Relaxed structures: Sr3GeO5

Hydrostatic pressure was applied to Sr3GeO5. The atoms and the lattice relaxed at each pressure.

Sr3GeO5 (P-43m), relaxed in r2SCAN+D3(BJ) (VASP):
{"group": "P-43m", "cell": {"a": 5.294}, "sites": [["Ge", "1a", 0, 0, 0], ["O", "1b", 0.5, 0.5, 0.5], ["O", "4e", 0.1914, 0.1914, 0.1914], ["Sr", "3c", 0, 0.5, 0.5]]}

Sr3GeO5 (P-43m), relaxed in LDA (SIESTA):
{"group": "P-43m", "cell": {"a": 5.221}, "sites": [["Ge", "1a", 0, 0, 0], ["O", "1b", 0.5, 0.5, 0.5], ["O", "4e", 0.1953, 0.1953, 0.1953], ["Sr", "3c", 0, 0.5, 0.5]]}

Sr3GeO5 (P-43m), at 5 GPa, relaxed in HSE06 (VASP):
{"group": "P-43m", "cell": {"a": 5.22}, "sites": [["Ge", "1a", 0, 0, 0], ["O", "1b", 0.5, 0.5, 0.5], ["O", "4e", 0.1921, 0.1921, 0.1921], ["Sr", "3c", 0, 0.5, 0.5]]}

Sr3GeO5 (P-43m), at 5 GPa, relaxed in PBEsol (VASP):
{"group": "P-43m", "cell": {"a": 5.197}, "sites": [["Ge", "1a", 0, 0, 0], ["O", "1b", 0.5, 0.5, 0.5], ["O", "4e", 0.1943, 0.1943, 0.1943], ["Sr", "3c", 0, 0.5, 0.5]]}

Sr3GeO5 (P-43m), at 5 GPa, relaxed in r2SCAN (VASP):
{"group": "P-43m", "cell": {"a": 5.226}, "sites": [["Ge", "1a", 0, 0, 0], ["O", "1b", 0.5, 0.5, 0.5], ["O", "4e", 0.1928, 0.1928, 0.1928], ["Sr", "3c", 0, 0.5, 0.5]]}

Sr3GeO5 (P-43m), at 5 GPa, relaxed in r2SCAN+D3(BJ) (VASP):
{"group": "P-43m", "cell": {"a": 5.21}, "sites": [["Ge", "1a", 0, 0, 0], ["O", "1b", 0.5, 0.5, 0.5], ["O", "4e", 0.1931, 0.1931, 0.1931], ["Sr", "3c", 0, 0.5, 0.5]]}

Sr3GeO5 (P-43m), at 5 GPa, relaxed in LDA (SIESTA):
{"group": "P-43m", "cell": {"a": 5.147}, "sites": [["Ge", "1a", 0, 0, 0], ["O", "1b", 0.5, 0.5, 0.5], ["O", "4e", 0.1966, 0.1966, 0.1966], ["Sr", "3c", 0, 0.5, 0.5]]}

Sr3GeO5 (P-43m), at 10 GPa, relaxed in HSE06 (VASP):
{"group": "P-43m", "cell": {"a": 5.15}, "sites": [["Ge", "1a", 0, 0, 0], ["O", "1b", 0.5, 0.5, 0.5], ["O", "4e", 0.1935, 0.1935, 0.1935], ["Sr", "3c", 0, 0.5, 0.5]]}

Sr3GeO5 (P-43m), at 10 GPa, relaxed in PBEsol (VASP):
{"group": "P-43m", "cell": {"a": 5.127}, "sites": [["Ge", "1a", 0, 0, 0], ["O", "1b", 0.5, 0.5, 0.5], ["O", "4e", 0.1956, 0.1956, 0.1956], ["Sr", "3c", 0, 0.5, 0.5]]}

Sr3GeO5 (P-43m), at 10 GPa, relaxed in r2SCAN (VASP):
{"group": "P-43m", "cell": {"a": 5.156}, "sites": [["Ge", "1a", 0, 0, 0], ["O", "1b", 0.5, 0.5, 0.5], ["O", "4e", 0.1941, 0.1941, 0.1941], ["Sr", "3c", 0, 0.5, 0.5]]}

Sr3GeO5 (P-43m), at 10 GPa, relaxed in r2SCAN+D3(BJ) (VASP):
{"group": "P-43m", "cell": {"a": 5.141}, "sites": [["Ge", "1a", 0, 0, 0], ["O", "1b", 0.5, 0.5, 0.5], ["O", "4e", 0.1944, 0.1944, 0.1944], ["Sr", "3c", 0, 0.5, 0.5]]}

Sr3GeO5 (P-43m), at 10 GPa, relaxed in LDA (SIESTA):
{"group": "P-43m", "cell": {"a": 5.083}, "sites": [["Ge", "1a", 0, 0, 0], ["O", "1b", 0.5, 0.5, 0.5], ["O", "4e", 0.1977, 0.1977, 0.1977], ["Sr", "3c", 0, 0.5, 0.5]]}

Sr3GeO5 (P-43m), at 15 GPa, relaxed in HSE06 (VASP):
{"group": "P-43m", "cell": {"a": 5.089}, "sites": [["Ge", "1a", 0, 0, 0], ["O", "1b", 0.5, 0.5, 0.5], ["O", "4e", 0.1946, 0.1946, 0.1946], ["Sr", "3c", 0, 0.5, 0.5]]}

Sr3GeO5 (P-43m), at 15 GPa, relaxed in PBEsol (VASP):
{"group": "P-43m", "cell": {"a": 5.067}, "sites": [["Ge", "1a", 0, 0, 0], ["O", "1b", 0.5, 0.5, 0.5], ["O", "4e", 0.1967, 0.1967, 0.1967], ["Sr", "3c", 0, 0.5, 0.5]]}

Sr3GeO5 (P-43m), at 15 GPa, relaxed in r2SCAN (VASP):
{"group": "P-43m", "cell": {"a": 5.096}, "sites": [["Ge", "1a", 0, 0, 0], ["O", "1b", 0.5, 0.5, 0.5], ["O", "4e", 0.1952, 0.1952, 0.1952], ["Sr", "3c", 0, 0.5, 0.5]]}

Sr3GeO5 (P-43m), at 15 GPa, relaxed in r2SCAN+D3(BJ) (VASP):
{"group": "P-43m", "cell": {"a": 5.083}, "sites": [["Ge", "1a", 0, 0, 0], ["O", "1b", 0.5, 0.5, 0.5], ["O", "4e", 0.1954, 0.1954, 0.1954], ["Sr", "3c", 0, 0.5, 0.5]]}

Sr3GeO5 (P-43m), at 15 GPa, relaxed in LDA (SIESTA):
{"group": "P-43m", "cell": {"a": 5.03}, "sites": [["Ge", "1a", 0, 0, 0], ["O", "1b", 0.5, 0.5, 0.5], ["O", "4e", 0.1986, 0.1986, 0.1986], ["Sr", "3c", 0, 0.5, 0.5]]}

Sr3GeO5 (P-43m), at 20 GPa, relaxed in HSE06 (VASP):
{"group": "P-43m", "cell": {"a": 5.037}, "sites": [["Ge", "1a", 0, 0, 0], ["O", "1b", 0.5, 0.5, 0.5], ["O", "4e", 0.1956, 0.1956, 0.1956], ["Sr", "3c", 0, 0.5, 0.5]]}

Sr3GeO5 (P-43m), at 20 GPa, relaxed in PBEsol (VASP):
{"group": "P-43m", "cell": {"a": 5.016}, "sites": [["Ge", "1a", 0, 0, 0], ["O", "1b", 0.5, 0.5, 0.5], ["O", "4e", 0.1976, 0.1976, 0.1976], ["Sr", "3c", 0, 0.5, 0.5]]}

Sr3GeO5 (P-43m), at 20 GPa, relaxed in r2SCAN (VASP):
{"group": "P-43m", "cell": {"a": 5.044}, "sites": [["Ge", "1a", 0, 0, 0], ["O", "1b", 0.5, 0.5, 0.5], ["O", "4e", 0.1961, 0.1961, 0.1961], ["Sr", "3c", 0, 0.5, 0.5]]}

Sr3GeO5 (P-43m), at 20 GPa, relaxed in r2SCAN+D3(BJ) (VASP):
{"group": "P-43m", "cell": {"a": 5.031}, "sites": [["Ge", "1a", 0, 0, 0], ["O", "1b", 0.5, 0.5, 0.5], ["O", "4e", 0.1963, 0.1963, 0.1963], ["Sr", "3c", 0, 0.5, 0.5]]}

Sr3GeO5 (P-43m), at 20 GPa, relaxed in LDA (SIESTA):
{"group": "P-43m", "cell": {"a": 4.982}, "sites": [["Ge", "1a", 0, 0, 0], ["O", "1b", 0.5, 0.5, 0.5], ["O", "4e", 0.1994, 0.1994, 0.1994], ["Sr", "3c", 0, 0.5, 0.5]]}
